Sr3CoC7 (Cmcm)

The starting structure is that of Y3MnB7 (Cmcm), with Mn replaced by Co, B replaced by C, and Y replaced by Sr.

Method
VASP relaxed the atoms and the lattice in PBE, with PBE PAW potentials (C, Co, Sr_sv), a 520 eV cutoff, Gaussian smearing of 0.1 eV and 7×7×2 k-points along the computed cell's own vectors. The spins are collinear and spin–orbit coupling is left out, so no moment has an orbital part. An atom's moment is the part within a sphere round it, so the atoms' moments needn't add up to the cell's. In a test, such moments on V to Ni lay typically 0.2 to 0.4 μB from measured ordered moments. In a test, a search of spin orders like the one below ended with antiparallel spins for three in four known antiferromagnets, and with parallel ones for seven in eight ferromagnets.

Computing times, on virtual CPUs of a shared server
Method | k-points | Work | Runs | Total CPU time
PBE (VASP) | 7×7×2 | 1 cell of 22 atoms, relaxed | 5 | 4.4 h
A total includes any relaxation, mostly from another method's geometry, and further runs for band edges, spin states, other properties or references, whose cells and meshes can differ.

A machine-learned potential finds that the relaxed structure, once disturbed, distorts and gains about 52 meV per atom or more. The atoms moved far, or the cell changed much in shape, as it relaxed. So its bonds may not be those of the starting structure. The PBE formation energy is against the pure elements, each relaxed by the same method, and has no fitted corrections. In a test on known compounds, such values lay typically 0.05 eV per atom from measured enthalpies, and over 0.18 in one case of ten.

Structure
The crystal is orthorhombic, Cmcm (No. 63), with a = 3.758 Å, b = 13.360 Å, c = 13.331 Å. These and the sites are of the conventional cell, and the computed one has 22 atoms.

Element | Site | Position | Spin moment in PBE (μB)
C | 8f | 0, 0.3178, 0.1025 | 0.00
C | 8f | 0, 0.4100, 0.1338 | 0.00
C | 8f | 0, 0.5118, 0.1520 | 0.02
C | 4c | 0, 0.5697, 1/4 | 0.04
Co | 4c | 0, 0.0421, 1/4 | 1.19
Sr | 8f | 0, 0.1290, 0.0398 | 0.00
Sr | 4c | 0, 0.2200, 3/4 | 0.00

Results
Property | Method and value
Net spin moment of the 22-atom cell | PBE gives 2.55 μB
Formation energy | PBE gives 0.268 eV/atom
Volume | PBE gives 15.21 Å³ per atom

In PBE the state given has parallel spins, and no gap or one of under 0.1 eV. Its spins started with sizes of 2.5 μB on Co. The crystal was first relaxed from a start with parallel spins, and one other pattern of signs was then tried at that geometry. The first state is the one given. The other had antiparallel spins that cancel, and lay within 1 meV per atom of Co of it, above or below. So small a difference leaves the true order open. The relaxation kept the symmetry of the atoms and their starting spins. Any distortions of under 0.02 Å were then averaged out.

As the formation energy is positive, the crystal is unstable against its elements in this method.